Relaxed structures: Ba9In4

One point defect at a time was put into Ba9In4: In vacancy; Ba vacancy (3-fold site). The perfect cell has 26 atoms. Its lattice was held, and the atoms relaxed.

Ba9In4 (P-1), relaxed in r2SCAN:
{"group": "P-1", "cell": {"a": 5.986, "b": 10.416, "c": 10.416, "alpha": 85.26, "beta": 73.3, "gamma": 73.3}, "sites": [["Ba", "1a", 0, 0, 0], ["Ba", "2i", 0.1153, 0.2544, 0.5135], ["Ba", "2i", 0.313, 0.2968, 0.0777], ["Ba", "2i", 0.3702, 0.5134, 0.7455], ["Ba", "2i", 0.3907, 0.9224, 0.2969], ["In", "2i", 0.0989, 0.662, 0.1404], ["In", "2i", 0.2399, 0.8596, 0.6622]]}

Ba9In4 (P-1), relaxed in PBEsol:
{"group": "P-1", "cell": {"a": 5.858, "b": 10.155, "c": 10.155, "alpha": 85.23, "beta": 73.24, "gamma": 73.24}, "sites": [["Ba", "1a", 0, 0, 0], ["Ba", "2i", 0.1165, 0.2554, 0.5129], ["Ba", "2i", 0.313, 0.2954, 0.0793], ["Ba", "2i", 0.3716, 0.5128, 0.7446], ["Ba", "2i", 0.3917, 0.9208, 0.2955], ["In", "2i", 0.0996, 0.6626, 0.1368], ["In", "2i", 0.2365, 0.8631, 0.6627]]}

A neutral In vacancy in Ba9In4 (P-1), 26-atom cell, relaxed in r2SCAN:
25
Lattice="-7.0544 7.0544 2.993 7.0544 7.0544 2.993 0 0 -11.972" pbc="T T T"
Ba 1.939 5.413 -8.965
In -3.677 5.565 -9.034
Ba -6.959 6.998 -8.978
Ba -1.503 2.681 -8.941
In 1.323 3.419 -6.006
Ba -1.658 5.265 -6.012
Ba -4.468 8.617 -5.968
In -1.45 10.77 -5.986
Ba 1.535 8.882 -5.874
Ba 4.442 5.394 -5.827
Ba -1.495 2.685 -3.053
Ba 1.768 5.443 -2.997
In -3.653 5.602 -2.952
In 3.675 8.429 -3.016
Ba -1.871 8.674 -3.02
Ba 1.562 11.479 -2.975
Ba 4.438 5.386 -0.155
Ba 1.643 8.881 -0.099
In 1.345 3.406 0.026
Ba -1.511 5.5 0.025
Ba -4.463 8.64 -0.009
In -1.35 10.622 0.011
Ba -0.003 14.103 -0.003
Ba -1.931 8.661 3.031
Ba 1.559 11.481 2.972

A neutral In vacancy in Ba9In4 (P-1), 26-atom cell, relaxed in PBEsol:
25
Lattice="-6.8757 6.8757 2.9291 6.8757 6.8757 2.9291 0 0 -11.7166" pbc="T T T"
Ba -1.464 2.614 -8.765
Ba 1.889 5.323 -8.774
In -3.631 5.432 -8.836
Ba -6.844 6.85 -8.783
In 1.308 3.311 -5.883
Ba -1.626 5.125 -5.88
Ba -4.354 8.38 -5.854
In -1.421 10.512 -5.853
Ba 1.489 8.607 -5.773
Ba 4.327 5.287 -5.705
Ba -1.455 2.606 -2.972
In 3.617 8.252 -2.955
Ba -1.803 8.442 -2.956
Ba 1.716 5.313 -2.931
In -3.59 5.443 -2.889
Ba -6.872 6.872 -2.935
Ba 1.487 11.17 -2.92
Ba 4.345 5.274 -0.146
Ba 1.611 8.623 -0.075
In 1.356 3.308 0.026
Ba -1.452 5.384 0.027
Ba -4.346 8.4 0.001
In -1.32 10.382 0.004
Ba 1.522 11.161 2.919
Ba -1.855 8.439 2.964

A neutral Ba vacancy (3-fold site) in Ba9In4 (P-1), 26-atom cell, relaxed in r2SCAN:
25
Lattice="-7.0544 7.0544 2.993 7.0544 7.0544 2.993 0 0 -11.972" pbc="T T T"
Ba -1.405 2.658 -8.974
In -3.891 5.465 -8.976
Ba 1.778 5.538 -8.949
Ba -3.91 8.632 -6.719
In 1.398 3.51 -6.011
Ba -1.777 5.154 -6.011
Ba 1.641 8.907 -5.982
Ba 4.376 5.571 -5.897
In -1.271 10.885 -5.847
Ba -1.444 2.567 -2.991
In -3.695 5.424 -3.004
Ba 1.627 5.538 -3.024
Ba -6.822 7.186 -2.968
In 3.789 8.427 -3.012
Ba -2.268 8.713 -3.011
Ba 1.41 11.358 -2.936
Ba 4.439 5.19 -0.061
In -1.17 10.839 -0.115
Ba -0.051 0.083 -0.011
In 1.167 3.592 0.018
Ba -1.889 5.204 0.03
Ba 1.666 8.74 0
Ba -3.959 8.678 0.677
Ba 1.295 11.281 2.934
In 3.729 8.533 3.021

A neutral Ba vacancy (3-fold site) in Ba9In4 (P-1), 26-atom cell, relaxed in PBEsol:
25
Lattice="-6.8757 6.8757 2.9291 6.8757 6.8757 2.9291 0 0 -11.7166" pbc="T T T"
Ba -1.354 2.576 -8.784
In -3.784 5.306 -8.783
Ba 1.685 5.426 -8.749
Ba -3.849 8.396 -6.522
In 1.413 3.369 -5.879
Ba -1.707 5.024 -5.872
Ba 4.283 5.442 -5.801
Ba 1.595 8.651 -5.84
In -1.247 10.621 -5.741
Ba 1.609 5.405 -2.968
Ba -1.396 2.495 -2.919
In -3.648 5.255 -2.937
Ba -6.673 6.999 -2.898
In 3.711 8.255 -2.943
Ba -2.116 8.463 -2.95
Ba 1.37 11.089 -2.887
In -1.163 10.592 -0.1
Ba -0.028 0.088 -0.017
In 1.123 3.493 0.012
Ba -1.848 5.097 0.025
Ba 4.306 5.096 -0.035
Ba 1.616 8.516 -0.016
Ba -3.897 8.449 0.602
Ba 1.234 10.987 2.887
In 3.662 8.338 2.957
